Relaxed structures: Nb2W2Se7Te

In Nb2W2Se7Te, one Se atom in 14 (site 3 of 7) was replaced by S, As or I. All runs used one cell of 24 atoms, in which the atoms and the lattice relaxed.

Nb2W2Se7Te (P1), relaxed in r2SCAN+D3(BJ):
24
Lattice="1.2109 -3.4127 -5.7818 0.0038 -6.8235 -0.0003 -12.1657 1.7123 -5.5654" pbc="T T T"
Nb -8.002 -6.82 -9.685
Nb -8.004 -3.408 -9.685
Se -9.843 -5.114 -9.092
Se -9.844 -1.703 -9.092
Se -6.553 -8.525 -8.408
Se -6.555 -5.113 -8.408
W -8.585 -5.113 -6.89
W -8.587 -1.702 -6.89
Se -10.373 -3.408 -6.238
Se -10.375 0.004 -6.237
Te -3.911 -5.117 -5.817
Te -3.913 -1.706 -5.816
Se -7.217 -6.818 -5.574
Se -7.219 -3.407 -5.574
Se -0.575 -8.527 -5.121
Se -0.577 -5.116 -5.121
W -2.327 -6.822 -4.397
W -2.329 -3.411 -4.397
Se -4.38 -3.411 -2.932
Se -4.382 0.001 -2.932
Se -1.039 -6.821 -2.228
Se -1.041 -3.409 -2.228
Nb -2.889 -5.116 -1.704
Nb -2.891 -1.704 -1.704

Nb2W2Se7Te (P1), relaxed in rVV10:
24
Lattice="1.2267 -3.4649 -5.8687 0.0043 -6.9279 -0.0002 -12.2807 1.7394 -5.6405" pbc="T T T"
Nb -8.074 -6.924 -9.827
Nb -8.076 -3.46 -9.826
Se -9.949 -5.193 -9.229
Se -9.951 -1.729 -9.229
Se -6.594 -8.655 -8.532
Se -6.596 -5.191 -8.532
W -8.664 -5.191 -6.992
W -8.666 -1.727 -6.991
Se -10.488 -3.46 -6.326
Se -10.49 0.004 -6.326
Te -3.961 -5.195 -5.901
Te -3.963 -1.731 -5.901
Se -7.268 -6.922 -5.65
Se -7.27 -3.458 -5.65
Se -0.558 -8.657 -5.194
Se -0.56 -5.193 -5.194
W -2.345 -6.926 -4.46
W -2.347 -3.462 -4.46
Se -4.436 -3.462 -2.97
Se -4.439 0.002 -2.97
Se -1.032 -6.925 -2.253
Se -1.034 -3.461 -2.253
Nb -2.917 -5.193 -1.722
Nb -2.919 -1.729 -1.722

Nb2W2Se7Te (P1), relaxed in HSE06+D3(BJ):
24
Lattice="1.177 -3.3435 -5.6606 0.0014 -6.683 -0.0021 -11.6481 1.6716 -5.4081" pbc="T T T"
Nb -7.638 -6.687 -9.438
Nb -7.639 -3.345 -9.437
Se -9.485 -5.016 -8.885
Se -9.486 -1.674 -8.884
Se -6.167 -8.357 -8.201
Se -6.168 -5.016 -8.2
W -8.197 -5.015 -6.733
W -8.198 -1.673 -6.732
Se -9.983 -3.344 -6.075
Se -9.983 -0.002 -6.074
Te -3.812 -5.012 -5.694
Te -3.812 -1.67 -5.692
Se -6.835 -6.685 -5.415
Se -6.836 -3.344 -5.414
Se -0.476 -8.353 -5.005
Se -0.477 -5.011 -5.004
W -2.229 -6.682 -4.295
W -2.23 -3.34 -4.294
Se -4.283 -3.339 -2.868
Se -4.284 0.002 -2.867
Se -0.931 -6.681 -2.161
Se -0.931 -3.339 -2.16
Nb -2.779 -5.01 -1.662
Nb -2.78 -1.668 -1.661

S substituting for Se (site 3 of 7) in Nb2W2Se7Te (P1), 1 in 14, relaxed in r2SCAN+D3(BJ):
24
Lattice="1.219 -3.4036 -5.768 0.0033 -6.8057 -0.0001 -12.1344 1.7072 -5.5286" pbc="T T T"
Nb -7.997 -6.804 -9.663
Nb -7.992 -3.399 -9.693
Se -9.828 -5.101 -9.051
Se -9.831 -1.701 -9.051
Se -6.565 -8.508 -8.369
Se -6.568 -5.097 -8.369
W -8.588 -5.149 -6.827
W -8.589 -1.651 -6.828
Se -10.369 -3.4 -6.216
S -10.231 0.002 -6.189
Te -3.891 -5.101 -5.803
Te -3.89 -1.702 -5.802
Se -7.222 -3.399 -5.551
Se -7.158 -6.802 -5.526
Se -0.551 -8.506 -5.099
Se -0.551 -5.099 -5.099
W -2.304 -6.801 -4.387
W -2.309 -3.403 -4.376
Se -4.37 -3.401 -2.925
Se -4.359 0.002 -2.922
Se -1.023 -6.803 -2.214
Se -1.014 -3.399 -2.211
Nb -2.871 -5.094 -1.695
Nb -2.874 -1.706 -1.694

S substituting for Se (site 3 of 7) in Nb2W2Se7Te (P1), 1 in 14, relaxed in rVV10:
24
Lattice="1.2363 -3.454 -5.854 0.0038 -6.9069 0.0001 -12.2614 1.7335 -5.6022" pbc="T T T"
Nb -8.078 -6.904 -9.799
Nb -8.072 -3.449 -9.836
Se -9.943 -5.176 -9.183
Se -9.945 -1.725 -9.183
Se -6.616 -8.634 -8.487
Se -6.619 -5.171 -8.487
W -8.678 -5.226 -6.921
W -8.68 -1.674 -6.922
Se -10.493 -3.45 -6.302
S -10.348 0.003 -6.273
Te -3.944 -5.177 -5.891
Te -3.941 -1.727 -5.89
Se -7.214 -6.902 -5.596
Se -7.283 -3.449 -5.624
Se -0.537 -8.631 -5.174
Se -0.534 -5.176 -5.175
W -2.325 -6.9 -4.447
W -2.327 -3.455 -4.443
Se -4.426 -3.452 -2.966
Se -4.423 0.002 -2.965
Se -1.014 -6.905 -2.24
Se -1.012 -3.448 -2.239
Nb -2.901 -5.174 -1.718
Nb -2.905 -1.727 -1.714

S substituting for Se (site 3 of 7) in Nb2W2Se7Te (P1), 1 in 14, relaxed in HSE06+D3(BJ):
24
Lattice="1.1897 -3.3273 -5.6412 0.0009 -6.6564 0.0013 -11.6809 1.6669 -5.3716" pbc="T T T"
Nb -7.68 -6.734 -9.399
Nb -7.676 -3.262 -9.422
Se -9.568 -1.668 -8.856
Se -9.477 -4.997 -8.829
Se -6.264 -4.993 -8.156
Se -6.161 -8.33 -8.146
W -8.236 -1.644 -6.719
W -8.263 -5.025 -6.617
Se -10.033 -3.31 -6.049
S -9.891 -0.032 -6.025
Te -3.817 -4.971 -5.676
Te -3.809 -1.67 -5.678
Se -6.839 -6.682 -5.366
Se -6.88 -3.313 -5.38
Se -0.451 -8.338 -4.968
Se -0.449 -4.956 -4.97
W -2.195 -6.646 -4.358
W -2.234 -3.321 -4.248
Se -4.332 -3.319 -2.862
Se -4.212 0.009 -2.854
Se -0.978 -6.649 -2.163
Se -0.878 -3.315 -2.131
Nb -2.777 -4.904 -1.634
Nb -2.782 -1.734 -1.631

As substituting for Se (site 3 of 7) in Nb2W2Se7Te (P1), 1 in 14, relaxed in r2SCAN+D3(BJ):
24
Lattice="1.2403 -3.4109 -5.7837 0.0038 -6.8231 0.0016 -12.086 1.7138 -5.4909" pbc="T T T"
Nb -7.933 -3.386 -9.651
Nb -7.928 -6.837 -9.632
Se -9.763 -5.112 -9.081
Se -9.793 -1.695 -9.086
Se -6.44 -8.512 -8.385
Se -6.468 -5.116 -8.389
W -8.521 -5.133 -6.888
W -8.515 -1.673 -6.911
Se -10.289 -3.399 -6.215
As -10.273 0.001 -6.211
Te -3.877 -5.125 -5.767
Te -3.87 -1.696 -5.771
Se -7.176 -3.398 -5.552
Se -7.153 -6.82 -5.539
Se -0.531 -8.507 -5.055
Se -0.532 -5.136 -5.06
W -2.273 -3.413 -4.398
W -2.303 -6.82 -4.313
Se -4.298 -3.413 -2.877
Se -4.396 0.004 -2.893
Se -0.972 -6.832 -2.153
Se -1.058 -3.402 -2.174
Nb -2.862 -5.181 -1.638
Nb -2.881 -1.639 -1.639

As substituting for Se (site 3 of 7) in Nb2W2Se7Te (P1), 1 in 14, relaxed in rVV10:
24
Lattice="1.2445 -3.4624 -5.8699 0.0055 -6.9238 0.0006 -12.2401 1.7411 -5.5977" pbc="T T T"
Nb -8.038 -6.919 -9.773
Nb -8.028 -3.455 -9.833
Se -9.911 -5.185 -9.219
Se -9.915 -1.729 -9.219
Se -6.538 -8.644 -8.514
Se -6.542 -5.191 -8.514
W -8.637 -5.268 -6.982
W -8.639 -1.645 -6.984
Se -10.419 -3.457 -6.312
As -10.491 0.004 -6.307
Te -3.933 -5.188 -5.877
Te -3.932 -1.73 -5.881
Se -7.198 -6.917 -5.609
Se -7.278 -3.455 -5.649
Se -0.531 -8.649 -5.167
Se -0.535 -5.189 -5.171
W -2.32 -6.921 -4.429
W -2.319 -3.457 -4.431
Se -4.418 -3.461 -2.951
Se -4.423 0.006 -2.951
Se -1.01 -6.926 -2.218
Se -1.015 -3.449 -2.217
Nb -2.897 -5.191 -1.697
Nb -2.914 -1.725 -1.7

As substituting for Se (site 3 of 7) in Nb2W2Se7Te (P1), 1 in 14, relaxed in HSE06+D3(BJ):
24
Lattice="1.2213 -3.3336 -5.6624 0.0147 -6.6738 0.007 -11.5844 1.7003 -5.3228" pbc="T T T"
Nb -7.547 -6.741 -9.389
Nb -7.557 -3.274 -9.41
Se -9.448 -1.665 -8.87
Se -9.357 -5.002 -8.846
Se -6.022 -8.326 -8.152
Se -6.117 -5 -8.165
W -8.142 -5.009 -6.662
W -8.125 -1.644 -6.739
As -9.916 -0.02 -6.051
Se -9.904 -3.32 -6.044
Te -3.763 -1.659 -5.651
Te -3.768 -4.966 -5.641
Se -6.763 -6.678 -5.366
Se -6.784 -3.31 -5.372
Se -0.407 -8.333 -4.931
Se -0.417 -4.951 -4.94
W -2.153 -6.645 -4.313
W -2.194 -3.306 -4.206
Se -4.296 -3.316 -2.825
Se -4.188 0.03 -2.817
Se -0.944 -6.655 -2.107
Se -0.85 -3.281 -2.072
Nb -2.742 -4.898 -1.584
Nb -2.776 -1.718 -1.588

I substituting for Se (site 3 of 7) in Nb2W2Se7Te (P1), 1 in 14, relaxed in r2SCAN+D3(BJ):
24
Lattice="1.1921 -3.423 -5.8029 0.0032 -6.845 0 -12.2909 1.717 -5.6506" pbc="T T T"
Nb -8.054 -6.843 -9.771
Nb -8.068 -3.421 -9.717
Se -9.897 -5.137 -9.142
Se -9.899 -1.707 -9.142
Se -6.616 -8.555 -8.458
Se -6.617 -5.131 -8.457
W -8.644 -5.081 -6.935
W -8.645 -1.761 -6.935
Se -10.449 -3.422 -6.277
I -10.676 0 -6.321
Te -3.973 -5.135 -5.867
Te -3.988 -1.704 -5.87
Se -7.323 -6.843 -5.635
Se -7.243 -3.42 -5.621
Se -0.635 -8.547 -5.185
Se -0.653 -5.134 -5.181
W -2.394 -3.408 -4.469
W -2.397 -6.853 -4.448
Se -4.423 -3.418 -2.97
Se -4.447 0.001 -2.975
Se -1.092 -6.832 -2.288
Se -1.115 -3.427 -2.292
Nb -2.953 -5.145 -1.739
Nb -2.946 -1.692 -1.748

I substituting for Se (site 3 of 7) in Nb2W2Se7Te (P1), 1 in 14, relaxed in rVV10:
24
Lattice="1.2058 -3.4757 -5.8905 0.0016 -6.9506 -0.0002 -12.412 1.7404 -5.7299" pbc="T T T"
Nb -8.137 -6.95 -9.915
Nb -8.15 -3.476 -9.853
Se -10.016 -5.217 -9.282
Se -10.017 -1.734 -9.282
Se -6.664 -8.688 -8.586
Se -6.664 -5.212 -8.586
W -8.73 -5.152 -7.044
W -8.731 -1.797 -7.043
Se -10.576 -3.475 -6.368
I -10.797 0 -6.412
Te -4.022 -5.214 -5.952
Te -4.044 -1.734 -5.958
Se -7.389 -6.949 -5.718
Se -7.3 -3.475 -5.698
Se -0.615 -8.685 -5.259
Se -0.641 -5.212 -5.254
W -2.414 -6.967 -4.523
W -2.415 -3.456 -4.528
Se -4.487 -3.472 -3.011
Se -4.492 0 -3.013
Se -1.097 -6.938 -2.318
Se -1.103 -3.484 -2.32
Nb -2.983 -5.214 -1.755
Nb -2.972 -1.732 -1.77

I substituting for Se (site 3 of 7) in Nb2W2Se7Te (P1), 1 in 14, relaxed in HSE06+D3(BJ):
24
Lattice="1.1824 -3.35 -5.6783 0.011 -6.6995 0.0019 -11.7804 1.6962 -5.4544" pbc="T T T"
Nb -7.68 -6.694 -9.502
Nb -7.691 -3.343 -9.447
Se -9.524 -5.024 -8.9
Se -9.533 -1.669 -8.901
Se -6.226 -8.362 -8.212
Se -6.234 -5.019 -8.213
W -8.255 -4.97 -6.724
W -8.261 -1.718 -6.727
Se -10.071 -3.346 -6.09
I -10.268 0 -6.129
Te -3.856 -5.026 -5.737
Te -3.871 -1.649 -5.739
Se -6.922 -6.692 -5.432
Se -6.857 -3.341 -5.421
Se -0.494 -8.331 -5.042
Se -0.515 -5.033 -5.037
W -2.253 -3.327 -4.42
W -2.281 -6.692 -4.313
Se -4.256 -3.336 -2.896
Se -4.375 0.01 -2.908
Se -0.931 -6.668 -2.199
Se -1.036 -3.341 -2.226
Nb -2.828 -5.085 -1.674
Nb -2.825 -1.583 -1.679
